Relaxed structures: InGaP2

Biaxial strain was applied to InGaP2 in the (10-10) plane. Positive strain is tensile. Indices refer to the conventional cell of the ordered crystal (P3m1). On the cubic axes of the simpler crystal in which Ga and In aren't told apart, (10-10) is of the type {211}. The atoms and the rest of the lattice relaxed, so that the only stress is the imposed one.

InGaP2 (P3m1), relaxed in PBEsol (GPAW):
{"group": "P3m1", "cell": {"a": 4.012, "c": 19.711}, "sites": [["Ga", "1a", 0, 0, 0.0029], ["Ga", "1b", "1/3", "2/3", 0.1606], ["Ga", "1b", "1/3", "2/3", 0.6696], ["In", "1a", 0, 0, 0.5025], ["In", "1c", "2/3", "1/3", 0.3269], ["In", "1c", "2/3", "1/3", 0.8357], ["P", "1a", 0, 0, 0.3744], ["P", "1a", 0, 0, 0.8828], ["P", "1b", "1/3", "2/3", 0.04], ["P", "1b", "1/3", "2/3", 0.5495], ["P", "1c", "2/3", "1/3", 0.1981], ["P", "1c", "2/3", "1/3", 0.7069]]}

InGaP2 (P3m1), -0.75% biaxial strain in the (10-10) plane, relaxed in PBE (VASP):
{"group": "Cm", "cell": {"a": 7.055, "b": 4.023, "c": 19.768, "beta": 90.22}, "sites": [["Ga", "2a", 0.0002, 0, 0.0032], ["Ga", "2a", 0.3334, 0, 0.1601], ["Ga", "2a", 0.3334, 0, 0.6699], ["In", "2a", 0.0008, 0, 0.5029], ["In", "2a", 0.1674, 0.5, 0.8362], ["In", "2a", 0.1674, 0.5, 0.3265], ["P", "2a", 0.1662, 0.5, 0.7066], ["P", "2a", 0.1663, 0.5, 0.1969], ["P", "2a", 0.3329, 0, 0.5502], ["P", "2a", 0.3329, 0, 0.0399], ["P", "2a", 0.4995, 0.5, 0.8835], ["P", "2a", 0.4996, 0.5, 0.3741]]}

InGaP2 (P3m1), -0.75% biaxial strain in the (10-10) plane, relaxed in PBEsol (CP2K):
{"group": "Cm", "cell": {"a": 6.994, "b": 3.986, "c": 19.611, "beta": 90.24}, "sites": [["Ga", "2a", 0.0003, 0, 0.0042], ["Ga", "2a", 0.333, 0, 0.6701], ["Ga", "2a", 0.333, 0, 0.1606], ["In", "2a", 0.0011, 0, 0.5023], ["In", "2a", 0.1677, 0.5, 0.836], ["In", "2a", 0.1678, 0.5, 0.3258], ["P", "2a", 0.1658, 0.5, 0.7064], ["P", "2a", 0.1658, 0.5, 0.1964], ["P", "2a", 0.3329, 0, 0.0403], ["P", "2a", 0.3331, 0, 0.5502], ["P", "2a", 0.4997, 0.5, 0.8842], ["P", "2a", 0.4998, 0.5, 0.3736]]}

InGaP2 (P3m1), -1.5% biaxial strain in the (10-10) plane, relaxed in PBE (VASP):
{"group": "Cm", "cell": {"a": 7.091, "b": 3.993, "c": 19.619, "beta": 90.45}, "sites": [["Ga", "2a", 0.0004, 0, 0.0034], ["Ga", "2a", 0.3335, 0, 0.1603], ["Ga", "2a", 0.3336, 0, 0.6701], ["In", "2a", 0.0016, 0, 0.5031], ["In", "2a", 0.1681, 0.5, 0.8363], ["In", "2a", 0.1682, 0.5, 0.3266], ["P", "2a", 0.1658, 0.5, 0.7064], ["P", "2a", 0.1658, 0.5, 0.1967], ["P", "2a", 0.3324, 0, 0.5501], ["P", "2a", 0.3326, 0, 0.0397], ["P", "2a", 0.499, 0.5, 0.8834], ["P", "2a", 0.4991, 0.5, 0.3739]]}

InGaP2 (P3m1), -2.25% biaxial strain in the (10-10) plane, relaxed in PBE (VASP):
{"group": "Cm", "cell": {"a": 7.128, "b": 3.962, "c": 19.47, "beta": 90.68}, "sites": [["Ga", "2a", 0.0007, 0, 0.0036], ["Ga", "2a", 0.3336, 0, 0.1605], ["Ga", "2a", 0.3338, 0, 0.6704], ["In", "2a", 0.0024, 0, 0.5033], ["In", "2a", 0.1688, 0.5, 0.8365], ["In", "2a", 0.169, 0.5, 0.3267], ["P", "2a", 0.1653, 0.5, 0.1964], ["P", "2a", 0.1654, 0.5, 0.7062], ["P", "2a", 0.3319, 0, 0.55], ["P", "2a", 0.3322, 0, 0.0395], ["P", "2a", 0.4984, 0.5, 0.8833], ["P", "2a", 0.4986, 0.5, 0.3738]]}

InGaP2 (P3m1), -2.25% biaxial strain in the (10-10) plane, relaxed in PBEsol (GPAW):
{"group": "Cm", "cell": {"a": 7.069, "b": 3.922, "c": 19.268, "beta": 90.76}, "sites": [["Ga", "2a", 0.001, 0, 0.0037], ["Ga", "2a", 0.3337, 0, 0.6704], ["Ga", "2a", 0.3338, 0, 0.1613], ["In", "2a", 0.0028, 0, 0.503], ["In", "2a", 0.169, 0.5, 0.3273], ["In", "2a", 0.1692, 0.5, 0.8362], ["P", "2a", 0.1647, 0.5, 0.7063], ["P", "2a", 0.1648, 0.5, 0.1973], ["P", "2a", 0.3319, 0, 0.0394], ["P", "2a", 0.3321, 0, 0.549], ["P", "2a", 0.4984, 0.5, 0.3738], ["P", "2a", 0.4986, 0.5, 0.8823]]}

InGaP2 (P3m1), -2.25% biaxial strain in the (10-10) plane, other dimensions held, relaxed in PBE (VASP):
{"group": "Cm", "cell": {"a": 7.021, "b": 3.962, "c": 19.469, "beta": 90.0}, "sites": [["Ga", "2a", 0.0005, 0, 0.9964], ["Ga", "2a", 0.3326, 0, 0.8397], ["Ga", "2a", 0.3336, 0, 0.3297], ["In", "2a", 0.003, 0, 0.497], ["In", "2a", 0.168, 0.5, 0.6737], ["In", "2a", 0.1692, 0.5, 0.1638], ["P", "2a", 0.1644, 0.5, 0.8036], ["P", "2a", 0.1653, 0.5, 0.2936], ["P", "2a", 0.3322, 0, 0.9603], ["P", "2a", 0.3332, 0, 0.4497], ["P", "2a", 0.4984, 0.5, 0.626], ["P", "2a", 0.4995, 0.5, 0.1164]]}
